Relaxed structures: Cs2PtC2

In Cs2PtC2, every Cs atom was replaced by K or Rb. Each began in the structure of Cs2PtC2, and the atoms and the lattice relaxed within its symmetry.

Cs2PtC2 (P-3m1), relaxed in HSE06 (VASP):
{"group": "P-3m1", "cell": {"a": 5.714, "c": 5.23}, "sites": [["C", "2c", 0, 0, 0.3794], ["Cs", "2d", "1/3", "2/3", 0.7274], ["Pt", "1a", 0, 0, 0]]}

Cs2PtC2 (P-3m1), relaxed in rSCAN (GPAW):
{"group": "P-3m1", "cell": {"a": 5.699, "c": 5.213}, "sites": [["C", "2c", 0, 0, 0.3786], ["Cs", "2d", "1/3", "2/3", 0.7222], ["Pt", "1a", 0, 0, 0]]}

Cs2PtC2 (P-3m1), relaxed in rMS-RPBEl (VASP):
{"group": "P-3m1", "cell": {"a": 5.891, "c": 5.225}, "sites": [["C", "2c", 0, 0, 0.3775], ["Cs", "2d", "1/3", "2/3", 0.7315], ["Pt", "1a", 0, 0, 0]]}

K2PtC2 (P-3m1), relaxed in HSE06 (VASP):
{"group": "P-3m1", "cell": {"a": 5.178, "c": 5.213}, "sites": [["C", "2c", 0, 0, 0.379], ["K", "2d", "1/3", "2/3", 0.7238], ["Pt", "1a", 0, 0, 0]]}

K2PtC2 (P-3m1), relaxed in rMS-RPBEl (VASP):
{"group": "P-3m1", "cell": {"a": 5.346, "c": 5.207}, "sites": [["C", "2c", 0, 0, 0.3771], ["K", "2d", "1/3", "2/3", 0.7264], ["Pt", "1a", 0, 0, 0]]}

Rb2PtC2 (P-3m1), relaxed in HSE06 (VASP):
{"group": "P-3m1", "cell": {"a": 5.435, "c": 5.22}, "sites": [["C", "2c", 0, 0, 0.3792], ["Pt", "1a", 0, 0, 0], ["Rb", "2d", "1/3", "2/3", 0.7232]]}

Rb2PtC2 (P-3m1), relaxed in PBEsol (Quantum ESPRESSO):
{"group": "P-3m1", "cell": {"a": 5.338, "c": 5.186}, "sites": [["C", "2c", 0, 0, 0.3768], ["Pt", "1a", 0, 0, 0], ["Rb", "2d", "1/3", "2/3", 0.7243]]}

Rb2PtC2 (P-3m1), relaxed in rSCAN (GPAW):
{"group": "P-3m1", "cell": {"a": 5.398, "c": 5.204}, "sites": [["C", "2c", 0, 0, 0.3784], ["Pt", "1a", 0, 0, 0], ["Rb", "2d", "1/3", "2/3", 0.7175]]}

Rb2PtC2 (P-3m1), relaxed in rMS-RPBEl (VASP):
{"group": "P-3m1", "cell": {"a": 5.611, "c": 5.215}, "sites": [["C", "2c", 0, 0, 0.3772], ["Pt", "1a", 0, 0, 0], ["Rb", "2d", "1/3", "2/3", 0.7263]]}

Rb2PtC2 (P-3m1), held on the lattice of Cs2PtC2, relaxed in HSE06 (VASP):
{"group": "P-3m1", "cell": {"a": 5.714, "c": 5.23}, "sites": [["C", "2c", 0, 0, 0.379], ["Pt", "1a", 0, 0, 0], ["Rb", "2d", "1/3", "2/3", 0.7292]]}

Rb2PtC2 (P-3m1), held on the lattice of Cs2PtC2, relaxed in rSCAN (GPAW):
{"group": "P-3m1", "cell": {"a": 5.699, "c": 5.213}, "sites": [["C", "2c", 0, 0, 0.378], ["Pt", "1a", 0, 0, 0], ["Rb", "2d", "1/3", "2/3", 0.7249]]}

Rb2PtC2 (P-3m1), held on the lattice of Cs2PtC2, relaxed in rMS-RPBEl (VASP):
{"group": "P-3m1", "cell": {"a": 5.891, "c": 5.225}, "sites": [["C", "2c", 0, 0, 0.377], ["Pt", "1a", 0, 0, 0], ["Rb", "2d", "1/3", "2/3", 0.7324]]}
